Relaxed structures: Mg2Pb

A uniaxial stress strained Mg2Pb along [001]. Positive strain is tensile. The atoms and the rest of the lattice relaxed, so that the only stress is the imposed one.

Mg2Pb (Fm-3m), relaxed in PW91 (SIESTA):
{"group": "Fm-3m", "cell": {"a": 6.926}, "sites": [["Mg", "8c", 0.25, 0.25, 0.25], ["Pb", "4a", 0, 0, 0]]}

Mg2Pb (Fm-3m), -3% uniaxial strain along [001], relaxed in PBEsol (VASP):
{"group": "I4/mmm", "cell": {"a": 4.873, "c": 6.624}, "sites": [["Mg", "4d", 0, 0.5, 0.25], ["Pb", "2a", 0, 0, 0]]}

Mg2Pb (Fm-3m), -3% uniaxial strain along [001], relaxed in PBE (GPAW):
{"group": "I4/mmm", "cell": {"a": 4.93, "c": 6.7}, "sites": [["Mg", "4d", 0, 0.5, 0.25], ["Pb", "2a", 0, 0, 0]]}

Mg2Pb (Fm-3m), -3% uniaxial strain along [001], relaxed in PW91 (SIESTA):
{"group": "I4/mmm", "cell": {"a": 4.946, "c": 6.719}, "sites": [["Mg", "4d", 0, 0.5, 0.25], ["Pb", "2a", 0, 0, 0]]}

Mg2Pb (Fm-3m), -1.5% uniaxial strain along [001], relaxed in PBEsol (VASP):
{"group": "I4/mmm", "cell": {"a": 4.851, "c": 6.727}, "sites": [["Mg", "4d", 0, 0.5, 0.25], ["Pb", "2a", 0, 0, 0]]}

Mg2Pb (Fm-3m), -1.5% uniaxial strain along [001], relaxed in PBE (GPAW):
{"group": "I4/mmm", "cell": {"a": 4.907, "c": 6.804}, "sites": [["Mg", "4d", 0, 0.5, 0.25], ["Pb", "2a", 0, 0, 0]]}

Mg2Pb (Fm-3m), -1.5% uniaxial strain along [001], relaxed in PW91 (SIESTA):
{"group": "I4/mmm", "cell": {"a": 4.919, "c": 6.823}, "sites": [["Mg", "4d", 0, 0.5, 0.25], ["Pb", "2a", 0, 0, 0]]}

Mg2Pb (Fm-3m), +1.5% uniaxial strain along [001], relaxed in PBEsol (VASP):
{"group": "I4/mmm", "cell": {"a": 4.809, "c": 6.931}, "sites": [["Mg", "4d", 0, 0.5, 0.25], ["Pb", "2a", 0, 0, 0]]}

Mg2Pb (Fm-3m), +1.5% uniaxial strain along [001], relaxed in PBE (GPAW):
{"group": "I4/mmm", "cell": {"a": 4.865, "c": 7.011}, "sites": [["Mg", "4d", 0, 0.5, 0.25], ["Pb", "2a", 0, 0, 0]]}

Mg2Pb (Fm-3m), +1.5% uniaxial strain along [001], relaxed in PW91 (SIESTA):
{"group": "I4/mmm", "cell": {"a": 4.877, "c": 7.031}, "sites": [["Mg", "4d", 0, 0.5, 0.25], ["Pb", "2a", 0, 0, 0]]}

Mg2Pb (Fm-3m), +3% uniaxial strain along [001], relaxed in PBEsol (VASP):
{"group": "I4/mmm", "cell": {"a": 4.791, "c": 7.034}, "sites": [["Mg", "4d", 0, 0.5, 0.25], ["Pb", "2a", 0, 0, 0]]}

Mg2Pb (Fm-3m), +3% uniaxial strain along [001], relaxed in PBE (GPAW):
{"group": "I4/mmm", "cell": {"a": 4.847, "c": 7.115}, "sites": [["Mg", "4d", 0, 0.5, 0.25], ["Pb", "2a", 0, 0, 0]]}

Mg2Pb (Fm-3m), +3% uniaxial strain along [001], relaxed in r2SCAN (VASP):
{"group": "I4/mmm", "cell": {"a": 4.794, "c": 7.028}, "sites": [["Mg", "4d", 0, 0.5, 0.25], ["Pb", "2a", 0, 0, 0]]}

Mg2Pb (Fm-3m), +3% uniaxial strain along [001], relaxed in PW91 (SIESTA):
{"group": "I4/mmm", "cell": {"a": 4.859, "c": 7.135}, "sites": [["Mg", "4d", 0, 0.5, 0.25], ["Pb", "2a", 0, 0, 0]]}

Mg2Pb (Fm-3m), +3% uniaxial strain along [001], other dimensions held, relaxed in PBEsol (VASP):
{"group": "I4/mmm", "cell": {"a": 4.829, "c": 7.034}, "sites": [["Mg", "4d", 0, 0.5, 0.25], ["Pb", "2a", 0, 0, 0]]}

Mg2Pb (Fm-3m), +3% uniaxial strain along [001], other dimensions held, relaxed in PBE (GPAW):
{"group": "I4/mmm", "cell": {"a": 4.884, "c": 7.115}, "sites": [["Mg", "4d", 0, 0.5, 0.25], ["Pb", "2a", 0, 0, 0]]}

Mg2Pb (Fm-3m), +3% uniaxial strain along [001], other dimensions held, relaxed in PW91 (SIESTA):
{"group": "I4/mmm", "cell": {"a": 4.898, "c": 7.135}, "sites": [["Mg", "4d", 0, 0.5, 0.25], ["Pb", "2a", 0, 0, 0]]}
